Relaxed structures: Pd3Si4

Biaxial strain was applied to Pd3Si4 in the (001) plane. Positive strain is tensile. The atoms and the rest of the lattice relaxed, so that the only stress is the imposed one.

Pd3Si4 (C2/m), -1% biaxial strain in the (001) plane, relaxed in r2SCAN (VASP):
{"group": "C2/m", "cell": {"a": 11.833, "b": 3.634, "c": 5.114, "beta": 95.57}, "sites": [["Pd", "2a", 0, 0, 0], ["Pd", "4i", 0.1951, 0, 0.3343], ["Si", "4i", 0.0485, 0.5, 0.3127], ["Si", "4i", 0.1881, 0, 0.8394]]}

Pd3Si4 (C2/m), -1% biaxial strain in the (001) plane, relaxed in PBEsol (VASP):
{"group": "C2/m", "cell": {"a": 11.716, "b": 3.614, "c": 5.106, "beta": 96.62}, "sites": [["Pd", "2a", 0, 0, 0], ["Pd", "4i", 0.1976, 0, 0.3312], ["Si", "4i", 0.0505, 0.5, 0.316], ["Si", "4i", 0.1849, 0, 0.8332]]}

Pd3Si4 (C2/m), +1% biaxial strain in the (001) plane, relaxed in r2SCAN (VASP):
{"group": "C2/m", "cell": {"a": 12.072, "b": 3.708, "c": 4.999, "beta": 95.62}, "sites": [["Pd", "2a", 0, 0, 0], ["Pd", "4i", 0.1932, 0, 0.3376], ["Si", "4i", 0.0505, 0.5, 0.3119], ["Si", "4i", 0.1889, 0, 0.8391]]}

Pd3Si4 (C2/m), +1% biaxial strain in the (001) plane, relaxed in PBEsol (VASP):
{"group": "C2/m", "cell": {"a": 11.953, "b": 3.687, "c": 4.99, "beta": 96.48}, "sites": [["Pd", "2a", 0, 0, 0], ["Pd", "4i", 0.1959, 0, 0.3334], ["Si", "4i", 0.0524, 0.5, 0.3148], ["Si", "4i", 0.1854, 0, 0.8324]]}

Pd3Si4 (C2/m), +2% biaxial strain in the (001) plane, relaxed in r2SCAN (VASP):
{"group": "C2/m", "cell": {"a": 12.192, "b": 3.744, "c": 4.953, "beta": 95.74}, "sites": [["Pd", "2a", 0, 0, 0], ["Pd", "4i", 0.1922, 0, 0.3394], ["Si", "4i", 0.0511, 0.5, 0.3114], ["Si", "4i", 0.1894, 0, 0.8396]]}

Pd3Si4 (C2/m), +2% biaxial strain in the (001) plane, relaxed in PBEsol (VASP):
{"group": "C2/m", "cell": {"a": 12.071, "b": 3.723, "c": 4.943, "beta": 96.51}, "sites": [["Pd", "2a", 0, 0, 0], ["Pd", "4i", 0.1951, 0, 0.3346], ["Si", "4i", 0.053, 0.5, 0.3141], ["Si", "4i", 0.1858, 0, 0.8326]]}

Pd3Si4 (C2/m), +2% biaxial strain in the (001) plane, other dimensions held, relaxed in r2SCAN (VASP):
{"group": "C2/m", "cell": {"a": 12.192, "b": 3.744, "c": 5.054, "beta": 95.69}, "sites": [["Pd", "2a", 0, 0, 0], ["Pd", "4i", 0.1928, 0, 0.3376], ["Si", "4i", 0.0503, 0.5, 0.3113], ["Si", "4i", 0.1897, 0, 0.84]]}

Pd3Si4 (C2/m), +2% biaxial strain in the (001) plane, other dimensions held, relaxed in PBEsol (VASP):
{"group": "C2/m", "cell": {"a": 12.071, "b": 3.723, "c": 5.046, "beta": 96.64}, "sites": [["Pd", "2a", 0, 0, 0], ["Pd", "4i", 0.1957, 0, 0.3333], ["Si", "4i", 0.0523, 0.5, 0.3142], ["Si", "4i", 0.186, 0, 0.833]]}
